Relaxed structures: Pt

Films of Pt with (111) faces were cut to different thicknesses. Each has the bulk's composition, and bare surfaces. The in-plane lattice was held at the bulk's, and all atoms relaxed.

The (111) surface of Pt (Fm-3m), 4.6 Å film, relaxed in PBE (GPAW):
2
Lattice="2.8049 0 0 -1.4024 2.4291 0 0 0 15.2907" pbc="T T F"
Pt 1.402 0.81 6.488
Pt 0 1.619 8.802

The (111) surface of Pt (Fm-3m), 9.2 Å film, relaxed in PBE (GPAW):
4
Lattice="2.8049 0 0 -1.4024 2.4291 0 0 0 19.8722" pbc="T T F"
Pt 1.402 0.81 6.493
Pt 0 1.619 8.8
Pt 0 0 11.073
Pt 1.402 0.81 13.379
